Crystal record: CaIr2Al9 (P6/mmm)

The starting structure is a calculated one from the Alexandria database (agm002252143).

We optimised the atoms and lattice with plane-wave r2SCAN in our DFT code, keeping the symmetry. We then ran optB86b-vdW (VASP) on the result. For comparison we relaxed it with PBEsol (our DFT code) and the machine-learned potential MACE-MPA-0.

Computing times, on virtual CPUs of a shared AMD EPYC server
Method | k-points | One run
r2SCAN (our DFT code) | 5×5×9 | 32 s on 1 CPU
r2SCAN (VASP) | 5×5×9 | not given
PBEsol (our DFT code) | 5×5×9 | 20 s on 1 CPU
optB86b-vdW (VASP) | 5×5×9 | not given
r2SCAN+D3(BJ)-ATM (our DFT code) | 5×5×9 | 52 s on 2 CPUs
r2SCAN-L (VASP) | 5×5×9 | not given
HSE06 (our DFT code) | 5×5×9 | 66 s on 6 CPUs
HISS (our DFT code) | 5×5×9 | 67 s on 6 CPUs
MACE-MPA-0 | n/a | under 1 s on 1 CPU
One run is the wall time to compute the 12-atom cell from scratch, at fixed geometry with those k-points, plus any analysis of its bands, orbitals and charges, which differs between methods.

The density of states is a broadened average over interpolated bands, and can be 20% or more from the value at the Fermi level itself.

The crystal is hexagonal (P6/mmm). Its primitive cell in POSCAR format:
CaIr2Al9
1.0
8.1246 0 0
-4.0623 7.0361 0
0 0 3.9288
Al Ca Ir
9 1 2
Direct
0.5 0 0
0.5 0.5 0
0 0.5 0
0.2091 0.4183 0.5
0.7909 0.5817 0.5
0.7909 0.2091 0.5
0.2091 0.7909 0.5
0.5817 0.7909 0.5
0.4183 0.2091 0.5
0 0 0
0.3333 0.6667 0
0.6667 0.3333 0

Property | Method and value
Formation energy (eV/atom) | r2SCAN gives −0.560, PBEsol gives −0.486, MACE-MPA-0 gives −0.471
Bulk modulus (GPa) | PBEsol gives 88, MACE-MPA-0 gives 91
Density of states within 0.4 eV of E_F (states/eV per atom) | r2SCAN gives 0.16, PBEsol gives 0.22, optB86b-vdW gives 0.20
Shear modulus (GPa) | PBEsol gives 50, MACE-MPA-0 gives 38

At 0 K, PBEsol finds no imaginary vibration at the zone centre.